Relaxed structures: ZnGeO3

The crystal structure of ZnGeO3 was changed from R-3 to R3c or Amm2. The composition was held, and the atoms and the lattice relaxed within each structure's symmetry.

ZnGeO3 (R-3), relaxed in LDA (GPAW):
{"group": "R-3", "cell": {"a": 4.939, "c": 13.626}, "sites": [["Ge", "6c", 0, 0, 0.3443], ["O", "18f", 0.017, 0.3757, 0.9224], ["Zn", "6c", 0, 0, 0.1321]]}

ZnGeO3 (R-3), relaxed in r2SCAN+D3(BJ) (VASP):
{"group": "R-3", "cell": {"a": 4.975, "c": 13.812}, "sites": [["Ge", "6c", 0, 0, 0.3438], ["O", "18f", 0.0158, 0.3766, 0.9232], ["Zn", "6c", 0, 0, 0.1327]]}

ZnGeO3 (R3c), relaxed in LDA (GPAW):
{"group": "R3c", "cell": {"a": 4.979, "c": 12.973}, "sites": [["Ge", "6a", 0, 0, 0.2764], ["O", "18b", 0.014, 0.3838, 0.0373], ["Zn", "6a", 0, 0, 0.4996]]}

ZnGeO3 (R3c), relaxed in r2SCAN+D3(BJ) (VASP):
{"group": "R3c", "cell": {"a": 5.022, "c": 13.034}, "sites": [["Ge", "6a", 0, 0, 0.2232], ["O", "18b", 0.0538, 0.3454, 0.2966], ["Zn", "6a", 0, 0, 0.4991]]}

ZnGeO3 (Amm2), relaxed in r2SCAN (VASP):
{"group": "Amm2", "cell": {"a": 3.012, "b": 5.58, "c": 8.49}, "sites": [["Ge", "2b", 0.5, 0, 0.6328], ["O", "2a", 0, 0, 0.7519], ["O", "4e", 0.5, 0.2356, 0.0273], ["Zn", "2a", 0, 0, 0.9998]]}

ZnGeO3 (Amm2), relaxed in LDA (GPAW):
{"group": "Amm2", "cell": {"a": 2.985, "b": 5.521, "c": 8.394}, "sites": [["Ge", "2b", 0.5, 0, 0.6331], ["O", "2a", 0, 0, 0.7552], ["O", "4e", 0.5, 0.2317, 0.0255], ["Zn", "2a", 0, 0, 0.9997]]}
